Relaxed structures: Au8AgSn2

A uniaxial stress strained Au8AgSn2 along [100]. Positive strain is tensile. Indices refer to the conventional cell of the ordered crystal (C2/m). The atoms and the rest of the lattice relaxed, so that the only stress is the imposed one.

Au8AgSn2 (C2/m), -0.5% uniaxial strain along [100], relaxed in PBEsol (GPAW):
{"group": "C2/m", "cell": {"a": 15.196, "b": 4.158, "c": 6.569, "beta": 104.79}, "sites": [["Ag", "2a", 0, 0, 0], ["Au", "4i", 0.0412, 0.5, 0.7265], ["Au", "4i", 0.0895, 0, 0.4456], ["Au", "4i", 0.1338, 0.5, 0.1775], ["Au", "4i", 0.1766, 0, 0.9108], ["Sn", "4i", 0.2208, 0.5, 0.6553]]}

Au8AgSn2 (C2/m), -1% uniaxial strain along [100], relaxed in PBEsol (GPAW):
{"group": "C2/m", "cell": {"a": 15.12, "b": 4.166, "c": 6.581, "beta": 104.72}, "sites": [["Ag", "2a", 0, 0, 0], ["Au", "4i", 0.0412, 0.5, 0.7261], ["Au", "4i", 0.0898, 0, 0.4452], ["Au", "4i", 0.1338, 0.5, 0.1765], ["Au", "4i", 0.1767, 0, 0.91], ["Sn", "4i", 0.2212, 0.5, 0.6555]]}

Au8AgSn2 (C2/m), -1.5% uniaxial strain along [100], relaxed in PBEsol (GPAW):
{"group": "C2/m", "cell": {"a": 15.043, "b": 4.176, "c": 6.59, "beta": 104.63}, "sites": [["Ag", "2a", 0, 0, 0], ["Au", "4i", 0.0412, 0.5, 0.7256], ["Au", "4i", 0.0901, 0, 0.4449], ["Au", "4i", 0.1337, 0.5, 0.1755], ["Au", "4i", 0.1769, 0, 0.9092], ["Sn", "4i", 0.2216, 0.5, 0.6558]]}

Au8AgSn2 (C2/m), -1.5% uniaxial strain along [100], other dimensions held, relaxed in PBEsol (GPAW):
{"group": "C2/m", "cell": {"a": 15.043, "b": 4.15, "c": 6.551, "beta": 104.66}, "sites": [["Ag", "2a", 0, 0, 0], ["Au", "4i", 0.0414, 0.5, 0.7263], ["Au", "4i", 0.09, 0, 0.4457], ["Au", "4i", 0.1341, 0.5, 0.1772], ["Au", "4i", 0.1769, 0, 0.91], ["Sn", "4i", 0.2214, 0.5, 0.655]]}
